Orthorhombic LiGaSTe from first principles

LiGaSTe was built from CuGaSTe (I212121; itself made from CuGaS2 by substitution) by rearranging the Cu and Ga atoms into a pattern of space group Aem2, then replacing Cu by Li.

Method
The geometry is from PBEsol (GPAW, 550 eV cutoff) under symmetry constraints. Values from the machine-learned potential PET-OMat-S follow a separate relaxation.

Computing times, on virtual CPUs of a shared server
Method | k-points | One run
PBEsol (GPAW) | 5×5×4 | 3.4 min on 6 CPUs
PET-OMat-S | n/a | under 1 s on 1 CPU
One run is the wall time to compute the 16-atom cell from scratch, at fixed geometry with those k-points, plus any analysis of its bands, orbitals and charges, which differs between methods.

Spin-orbit coupling is left out of the properties listed below, though the crystal holds Te. The formation energy's elemental references include the S8 molecule.

Properties
Band gap (eV): PBEsol gives 0.88
Formation energy (eV/atom): PBEsol gives −0.745, PET-OMat-S gives −0.770
Volume per atom (Å³): PBEsol gives 24.57, PET-OMat-S gives 25.48
Bulk modulus (GPa): PET-OMat-S gives 29

In PBEsol the valence edge is mainly Te p; the conduction edge is mainly Ga s and Te p.

Stability
At 0 K, PET-OMat-S finds no imaginary vibration at the zone centre.

Structure
The crystal is orthorhombic (Aem2). Its primitive cell in fractional coordinates:
a, b, c = 6.957, 6.957, 8.464 Å; α, β, γ = 90°, 90°, 73.71°
S 0.1049 0.8911 0.3926
S 0.6049 0.3911 0.8555
S 0.6392 0.3567 0.3926
S 0.1392 0.8567 0.8555
Li 0.7278 0.4796 0.1241
Li 0.2857 0.5375 0.3531
Li 0.7857 0.0375 0.895
Li 0.2278 0.9796 0.1241
Ga 0.2278 0.9796 0.6241
Ga 0.7541 0.0059 0.3793
Ga 0.2541 0.5059 0.8689
Ga 0.7278 0.4796 0.6241
Te 0.1298 0.3816 0.1162
Te 0.6234 0.8752 0.6411
Te 0.6298 0.8816 0.1319
Te 0.1234 0.3752 0.6071